Relaxed structures: BaSn5

Films of BaSn5 with (11-20) faces were cut to different thicknesses. Each has the bulk's composition, and bare surfaces. The in-plane lattice was held at the bulk's, and all atoms relaxed.

BaSn5 (P6/mmm), relaxed in r2SCAN (VASP):
{"group": "P6/mmm", "cell": {"a": 5.396, "c": 7.229}, "sites": [["Ba", "1b", 0, 0, 0.5], ["Sn", "1a", 0, 0, 0], ["Sn", "4h", "1/3", "2/3", 0.2037]]}

BaSn5 (P6/mmm), relaxed in PBEsol (GPAW):
{"group": "P6/mmm", "cell": {"a": 5.334, "c": 7.06}, "sites": [["Ba", "1b", 0, 0, 0.5], ["Sn", "1a", 0, 0, 0], ["Sn", "4h", "1/3", "2/3", 0.2091]]}

The (11-20) surface of BaSn5 (P6/mmm), 5.3 Å film, relaxed in r2SCAN (VASP):
12
Lattice="7.2283 0 0 0 9.3466 0 0 0 15.6678" pbc="T T F"
Sn 1.476 1.552 6.5
Sn 5.753 1.552 6.5
Sn 1.476 7.795 6.5
Sn 5.753 7.795 6.5
Ba 3.614 4.673 6.623
Sn 0 4.673 6.952
Sn 0 0 8.715
Ba 3.614 0 9.045
Sn 1.476 3.121 9.168
Sn 5.753 3.121 9.168
Sn 1.476 6.225 9.168
Sn 5.753 6.225 9.168

The (11-20) surface of BaSn5 (P6/mmm), 5.3 Å film, relaxed in PBEsol (GPAW):
12
Lattice="7.0596 0 0 0 9.2382 0 0 0 15.6678" pbc="T T F"
Sn 1.488 1.54 6.505
Sn 5.572 1.54 6.505
Sn 1.488 7.698 6.505
Sn 5.572 7.698 6.505
Ba 3.53 4.619 6.568
Sn 0 4.619 6.945
Sn 0 0 8.723
Ba 3.53 0 9.1
Sn 1.488 3.079 9.162
Sn 5.572 3.079 9.162
Sn 1.488 6.159 9.162
Sn 5.572 6.159 9.162

The (11-20) surface of BaSn5 (P6/mmm), 8.0 Å film, relaxed in r2SCAN (VASP):
18
Lattice="7.2283 0 0 0 9.3466 0 0 0 18.3356" pbc="T T F"
Sn 1.489 1.558 6.518
Sn 5.74 1.558 6.518
Sn 1.489 7.788 6.518
Sn 5.74 7.788 6.518
Ba 3.614 4.673 6.669
Sn 0 4.673 6.751
Sn 0 0 9.168
Ba 3.614 0 9.168
Sn 1.539 3.117 9.168
Sn 5.69 3.117 9.168
Sn 1.539 6.23 9.168
Sn 5.69 6.23 9.168
Sn 0 4.673 11.585
Ba 3.614 4.673 11.667
Sn 1.489 1.558 11.818
Sn 5.74 1.558 11.818
Sn 1.489 7.788 11.818
Sn 5.74 7.788 11.818

The (11-20) surface of BaSn5 (P6/mmm), 8.0 Å film, relaxed in PBEsol (GPAW):
18
Lattice="7.0596 0 0 0 9.2382 0 0 0 18.3356" pbc="T T F"
Sn 1.509 1.532 6.521
Sn 5.55 1.532 6.521
Sn 1.509 7.706 6.521
Sn 5.55 7.706 6.521
Ba 3.53 4.619 6.699
Sn 0 4.619 6.771
Sn 0 0 9.168
Ba 3.53 0 9.168
Sn 1.531 3.062 9.168
Sn 5.529 3.062 9.168
Sn 1.531 6.176 9.168
Sn 5.529 6.176 9.168
Sn 0 4.619 11.565
Ba 3.53 4.619 11.637
Sn 1.509 1.532 11.815
Sn 5.55 1.532 11.815
Sn 1.509 7.706 11.815
Sn 5.55 7.706 11.815

The (11-20) surface of BaSn5 (P6/mmm), 10.7 Å film, relaxed in r2SCAN (VASP):
24
Lattice="7.2283 0 0 0 9.3466 0 0 0 21.0035" pbc="T T F"
Sn 1.488 1.631 6.385
Sn 5.74 1.631 6.385
Sn 1.488 7.716 6.385
Sn 5.74 7.716 6.385
Sn 0 4.673 6.57
Ba 3.614 4.673 6.58
Sn 0 0 8.583
Sn 1.461 3.109 9.085
Sn 5.768 3.109 9.085
Sn 1.461 6.238 9.085
Sn 5.768 6.238 9.085
Ba 3.614 0 9.246
Ba 3.614 4.673 11.758
Sn 1.461 1.565 11.918
Sn 5.768 1.565 11.918
Sn 1.461 7.782 11.918
Sn 5.768 7.782 11.918
Sn 0 4.673 12.42
Sn 0 0 14.434
Ba 3.614 0 14.423
Sn 1.488 3.042 14.618
Sn 5.74 3.042 14.618
Sn 1.488 6.304 14.618
Sn 5.74 6.304 14.618

The (11-20) surface of BaSn5 (P6/mmm), 10.7 Å film, relaxed in PBEsol (GPAW):
24
Lattice="7.0596 0 0 0 9.2382 0 0 0 21.0035" pbc="T T F"
Sn 1.492 1.562 6.446
Sn 5.568 1.562 6.446
Sn 1.492 7.677 6.446
Sn 5.568 7.677 6.446
Ba 3.53 4.619 6.638
Sn 0 4.619 6.657
Sn 0 0 8.767
Sn 1.461 3.062 9.112
Sn 5.598 3.062 9.112
Sn 1.461 6.176 9.112
Sn 5.598 6.176 9.112
Ba 3.53 0 9.289
Ba 3.53 4.619 11.714
Sn 1.461 1.557 11.891
Sn 5.598 1.557 11.891
Sn 1.461 7.681 11.891
Sn 5.598 7.681 11.891
Sn 0 4.619 12.236
Sn 0 0 14.346
Ba 3.53 0 14.366
Sn 1.492 3.058 14.558
Sn 5.568 3.058 14.558
Sn 1.492 6.181 14.558
Sn 5.568 6.181 14.558
